Relaxed structures: AgAlTe2

Biaxial strain was applied to AgAlTe2 in the (001) plane. Positive strain is tensile. The atoms and the rest of the lattice relaxed, so that the only stress is the imposed one.

AgAlTe2 (I-42d), +0.75% biaxial strain in the (001) plane, relaxed in PBE (VASP):
{"group": "I-42d", "cell": {"a": 6.457, "c": 12.124}, "sites": [["Ag", "4a", 0, 0, 0], ["Al", "4b", 0, 0, 0.5], ["Te", "8d", 0.2294, 0.75, 0.625]]}

AgAlTe2 (I-42d), +0.75% biaxial strain in the (001) plane, relaxed in PBE+D3(BJ) (SIESTA):
{"group": "I-42d", "cell": {"a": 6.43, "c": 11.862}, "sites": [["Ag", "4a", 0, 0, 0], ["Al", "4b", 0, 0, 0.5], ["Te", "8d", 0.2287, 0.75, 0.625]]}

AgAlTe2 (I-42d), +1.5% biaxial strain in the (001) plane, relaxed in PBE (VASP):
{"group": "I-42d", "cell": {"a": 6.505, "c": 12.003}, "sites": [["Ag", "4a", 0, 0, 0], ["Al", "4b", 0, 0, 0.5], ["Te", "8d", 0.2288, 0.75, 0.625]]}

AgAlTe2 (I-42d), +1.5% biaxial strain in the (001) plane, relaxed in PBE+D3(BJ) (SIESTA):
{"group": "I-42d", "cell": {"a": 6.478, "c": 11.733}, "sites": [["Ag", "4a", 0, 0, 0], ["Al", "4b", 0, 0, 0.5], ["Te", "8d", 0.2284, 0.75, 0.625]]}

AgAlTe2 (I-42d), +2.25% biaxial strain in the (001) plane, relaxed in PBE (VASP):
{"group": "I-42d", "cell": {"a": 6.553, "c": 11.88}, "sites": [["Ag", "4a", 0, 0, 0], ["Al", "4b", 0, 0, 0.5], ["Te", "8d", 0.2282, 0.75, 0.625]]}

AgAlTe2 (I-42d), +2.25% biaxial strain in the (001) plane, relaxed in PBE+D3(BJ) (SIESTA):
{"group": "I-42d", "cell": {"a": 6.526, "c": 11.586}, "sites": [["Ag", "4a", 0, 0, 0], ["Al", "4b", 0, 0, 0.5], ["Te", "8d", 0.228, 0.75, 0.625]]}

AgAlTe2 (I-42d), +2.25% biaxial strain in the (001) plane, other dimensions held, relaxed in PBE (VASP):
{"group": "I-42d", "cell": {"a": 6.553, "c": 12.244}, "sites": [["Ag", "4a", 0, 0, 0], ["Al", "4b", 0, 0, 0.5], ["Te", "8d", 0.2276, 0.75, 0.625]]}

AgAlTe2 (I-42d), +2.25% biaxial strain in the (001) plane, other dimensions held, relaxed in PBE+D3(BJ) (SIESTA):
{"group": "I-42d", "cell": {"a": 6.526, "c": 12.004}, "sites": [["Ag", "4a", 0, 0, 0], ["Al", "4b", 0, 0, 0.5], ["Te", "8d", 0.2278, 0.75, 0.625]]}
